Relaxed structures: Ti5Te4

The amount of Mn in Ti5Te4 was varied, by putting it in place of one Ti atom (12-fold site) in cells of 27, 18 and 9 atoms. In each cell the atoms and the lattice relaxed.

Ti5Te4 (I4/m), relaxed in N12 (VASP):
{"group": "I4/m", "cell": {"a": 10.052, "c": 3.59}, "sites": [["Te", "8h", 0.0542, 0.7184, 0], ["Ti", "2a", 0, 0, 0], ["Ti", "8h", 0.1286, 0.1888, 0.5]]}

Mn substituting for Ti (12-fold site) in Ti5Te4 (I4/m), 6.67% Mn, spin-polarized, relaxed in PBEsol (our DFT code):
{"group": "I4/m", "cell": {"a": 10.021, "c": 11.037}, "sites": [["Mn", "2a", 0, 0, 0], ["Te", "8h", 0.0568, 0.7194, 0], ["Te", "16i", 0.0579, 0.7187, 0.3333], ["Ti", "4e", 0, 0, 0.337], ["Ti", "8h", 0.1248, 0.1883, 0.5], ["Ti", "16i", 0.1213, 0.1842, 0.1654]]}

Mn substituting for Ti (12-fold site) in Ti5Te4 (I4/m), 6.67% Mn, spin-polarized, relaxed in N12 (VASP):
{"group": "I4/m", "cell": {"a": 9.981, "c": 10.821}, "sites": [["Mn", "2a", 0, 0, 0], ["Te", "8h", 0.0537, 0.721, 0], ["Te", "16i", 0.0546, 0.7178, 0.3334], ["Ti", "4e", 0, 0, 0.3369], ["Ti", "8h", 0.1296, 0.19, 0.5], ["Ti", "16i", 0.1261, 0.1866, 0.1661]]}

Mn substituting for Ti (12-fold site) in Ti5Te4 (I4/m), 10% Mn, spin-polarized, relaxed in PBEsol (our DFT code):
18
Lattice="0.0019 0.0014 7.3602 -5.0013 -5.0014 1.8378 5.0006 -4.9997 1.8404" pbc="T T T"
Mn 0 0 0
Te -2.185 -4.414 1.842
Ti -1.206 -1.85 1.823
Te -0.588 -7.184 3.679
Ti -3.154 -6.21 3.661
Ti 3.155 -3.803 3.663
Te 0.589 -2.809 3.681
Ti 0.001 0.001 3.68
Ti 1.199 -8.153 5.501
Te 2.194 -5.587 5.523
Te -2.192 -4.412 5.515
Ti -1.198 -1.847 5.538
Te -0.587 -7.19 7.357
Ti -3.154 -6.197 7.376
Ti 3.155 -3.79 7.377
Te 0.589 -2.815 7.36
Ti 1.207 -8.15 9.215
Te 2.186 -5.585 9.196

Mn substituting for Ti (12-fold site) in Ti5Te4 (I4/m), 10% Mn, spin-polarized, relaxed in N12 (VASP):
18
Lattice="0.0013 0.0017 7.2215 -4.9779 -4.9761 1.8034 4.9764 -4.9739 1.8051" pbc="T T T"
Mn 0 0 0
Te -2.184 -4.429 1.809
Ti -1.256 -1.863 1.795
Te -0.547 -7.155 3.608
Ti -3.117 -6.233 3.597
Ti 3.119 -3.73 3.597
Te 0.549 -2.805 3.611
Ti 0.001 0.001 3.611
Ti 1.244 -8.089 5.402
Te 2.173 -5.522 5.42
Te -2.174 -4.427 5.41
Ti -1.244 -1.859 5.428
Te -0.55 -7.143 7.219
Ti -3.119 -6.218 7.233
Ti 3.117 -3.715 7.233
Te 0.547 -2.793 7.222
Ti 1.255 -8.085 9.035
Te 2.183 -5.519 9.022

Mn substituting for Ti (12-fold site) in Ti5Te4 (I4/m), 20% Mn, spin-polarized, relaxed in PBEsol (our DFT code):
{"group": "I4/m", "cell": {"a": 9.847, "c": 3.758}, "sites": [["Mn", "2a", 0, 0, 0], ["Te", "8h", 0.0621, 0.7198, 0], ["Ti", "8h", 0.1117, 0.1783, 0.5]]}

Mn substituting for Ti (12-fold site) in Ti5Te4 (I4/m), 20% Mn, spin-polarized, relaxed in N12 (VASP):
{"group": "I4/m", "cell": {"a": 9.814, "c": 3.667}, "sites": [["Mn", "2a", 0, 0, 0], ["Te", "8h", 0.0567, 0.7197, 0], ["Ti", "8h", 0.1199, 0.1826, 0.5]]}
